Relaxed structures: WO2

The outermost plane of O on both faces of a (110) film of WO2 was replaced by S or Se. The film has 18 atoms in its cell. They relaxed, at the in-plane lattice that an earlier step gave it.

A (110) film of WO2, about 10 Å thick, relaxed in PBEsol:
18
Lattice="2.6722 0 0 0 7.0053 0 0 0 23.089" pbc="T T F"
O 1.336 0 6.574
W 0 0 7.973
O 0 1.977 7.99
O 0 5.028 7.99
W 1.336 3.503 8.156
O 1.336 0 9.555
O 1.336 3.503 10.016
W 1.336 0 11.544
O 0 1.539 11.544
W 0 3.503 11.544
O 0 5.467 11.544
O 1.336 3.503 13.073
O 1.336 0 13.534
W 1.336 3.503 14.933
W 0 0 15.116
O 0 1.977 15.099
O 0 5.028 15.099
O 1.336 0 16.515

A (110) film of WO2, about 10 Å thick, with S for the outermost O, relaxed in PBEsol:
18
Lattice="2.6722 0 0 0 7.0053 0 0 0 22.9407" pbc="T T F"
S 1.336 0 5.88
W 0 0 7.886
O 0 1.982 7.913
O 0 5.023 7.913
W 1.336 3.503 8.081
O 1.336 0 9.477
O 1.336 3.503 9.942
W 1.336 0 11.47
O 0 1.54 11.47
W 0 3.503 11.47
O 0 5.466 11.47
O 1.336 3.503 12.998
O 1.336 0 13.463
W 1.336 3.503 14.86
O 0 1.982 15.028
O 0 5.023 15.028
W 0 0 15.055
S 1.336 0 17.06

A (110) film of WO2, about 10 Å thick, with Se for the outermost O, relaxed in PBEsol:
18
Lattice="2.6722 0 0 0 7.0053 0 0 0 22.9407" pbc="T T F"
Se 1.336 0 5.682
W 0 0 7.927
O 0 1.976 7.917
O 0 5.03 7.917
W 1.336 3.503 8.066
O 1.336 0 9.476
O 1.336 3.503 9.937
W 1.336 0 11.47
O 0 1.54 11.47
W 0 3.503 11.47
O 0 5.465 11.47
O 1.336 3.503 13.004
O 1.336 0 13.465
W 1.336 3.503 14.875
W 0 0 15.014
O 0 1.976 15.024
O 0 5.03 15.024
Se 1.336 0 17.259
